In2Pd3Zn (P4/mmm)

This crystal was derived from Mg2Pd3Zn (P4/mmm) by replacing Mg by In.

Structure relaxed by r2SCAN in our DFT code. Relaxed separately: the hybrid HSE06 (our DFT code).

Computing times, on virtual CPUs of a shared AMD EPYC server
Method | k-points | One run
r2SCAN (our DFT code) | 12×12×4 | 53 s on 1 CPU
r2SCAN+rVV10 (our DFT code) | 12×12×4 | 29 s on 1 CPU
MS-B86bl (VASP) | 12×12×4 | not given
HSE06 (our DFT code) | 10×10×3 | 28 s on 4 CPUs
One run is the wall time to compute the 6-atom cell from scratch, at fixed geometry with those k-points, plus any analysis of its bands, orbitals and charges, which differs between methods.

The plasma energy is the unscreened one, from the bands' slopes on the Fermi surface, which was sampled on a fine grid of its own, and not on the k-mesh. It is not the plasmon's energy, which is shifted by transitions between bands. Among metals that have been measured, Drude fits to optical data mostly come within 10% of such values for simple and noble metals. They are up to about 40% lower for transition metals and their compounds, and lower still for strongly correlated ones. The mean over directions is a root mean square. The resistivity is only the part that phonons cause in a perfect, ordered crystal, by the Boltzmann equation with harmonic phonons and no thermal expansion. In tests, half of 74 compounds measured 1.1 to 2 times r2SCAN's value, or 1.2 to 2.1 times PBEsol's, in part from their defects. A quarter measured more, carbides often several times as much, and a few about a third less than was computed. The mean over directions is the inverse of the mean conductivity, and is near a polycrystal's value. HSE06 tends to make a metal's bands too wide and its moments too large, so a GGA is often nearer to measurement.

Property | Method and value
Formation energy (eV/atom) | r2SCAN gives −0.561, HSE06 gives −0.701
Volume per atom (Å³) | r2SCAN gives 16.27, HSE06 gives 16.41
Resistivity from phonons at 300 K (mean over directions), in μΩ cm | r2SCAN gives 10.58
Drude plasma energy (mean over directions), in eV | r2SCAN gives 7.10

It has no band gap in r2SCAN. It has none in HSE06 either.

At 0 K, r2SCAN finds no imaginary vibration in a supercell of 192 atoms.

data_In2Pd3Zn
_symmetry_space_group_name_H-M 'P4/mmm'
_symmetry_Int_Tables_number 123
_cell_length_a 3.173
_cell_length_b 3.173
_cell_length_c 9.696
_cell_angle_alpha 90
_cell_angle_beta 90
_cell_angle_gamma 90
loop_
_atom_site_label
_atom_site_fract_x
_atom_site_fract_y
_atom_site_fract_z
In1 0 0 0.1769
Zn1 0 0 0.5
Pd1 0.5 0.5 0
Pd2 0.5 0.5 0.3503